Computed properties of TiNb2Mo3 (P4/mmm)

The starting structure is a calculated one from the Alexandria database (agm003413955).

Method
Our DFT code relaxed the cell in r2SCAN, with our DFT code's soft PAW datasets, plane waves to 500 eV, Gaussian smearing of 0.1 eV. That geometry also served for the hybrid HSE06 (our DFT code). A copy was also relaxed with PBEsol (our DFT code) and the machine-learned potential PET-OMat-S.

Computing times, on virtual CPUs of a shared AMD EPYC server
Method | k-points | One run
r2SCAN (our DFT code) | 12×12×4 | 47 s on 1 CPU
r2SCAN (VASP) | 12×12×4 | not given
PBEsol (our DFT code) | 12×12×4 | 29 s on 1 CPU
r2SCAN (our DFT code, second run) | 12×12×4 | 58 s on 1 CPU
HSE06 (our DFT code) | 11×11×4 | 72 s on 6 CPUs
HSE03 (our DFT code) | 11×11×4 | 50 s on 6 CPUs
PET-OMat-S | n/a | under 1 s on 1 CPU
One run is the wall time to compute the 6-atom cell from scratch, at fixed geometry with those k-points, plus any analysis of its bands, orbitals and charges, which differs between methods.

HSE06 tends to make a metal's bands too wide and its moments too large, so a GGA is often nearer to measurement. The density of states is a broadened average over interpolated bands, and can be 20% or more from the value at the Fermi level itself.

Structure
The crystal is tetragonal (P4/mmm). Its primitive cell in fractional coordinates:
a, b, c = 3.202, 3.202, 9.575 Å; α, β, γ = 90°, 90°, 90°
Ti 0 0 0
Nb 0 0 0.3309
Nb 0 0 0.6691
Mo 0.5 0.5 0.5
Mo 0.5 0.5 0.1652
Mo 0.5 0.5 0.8348

Properties
Property | Method and value
Formation energy (eV/atom) | r2SCAN gives −0.089, PBEsol gives −0.099, PET-OMat-S gives −0.070
Volume per atom (Å³) | r2SCAN gives 16.36, PBEsol gives 15.97, PET-OMat-S gives 16.58
Bulk modulus (GPa) | PBEsol gives 214, PET-OMat-S gives 190
Density of states at E_F (states/eV per atom) | r2SCAN gives 1.09, HSE06 gives 0.94, PBEsol gives 1.06
Shear modulus (GPa) | PBEsol gives 52, PET-OMat-S gives 25
Debye temperature from elasticity (K) | PBEsol gives 320, PET-OMat-S gives 225
Highest phonon at Γ (cm⁻¹) | PBEsol gives 275, PET-OMat-S gives 260

It has no band gap in r2SCAN. It has none in HSE06 or HSE03 either.

Stability
At 0 K, PBEsol finds no imaginary vibration at the zone centre.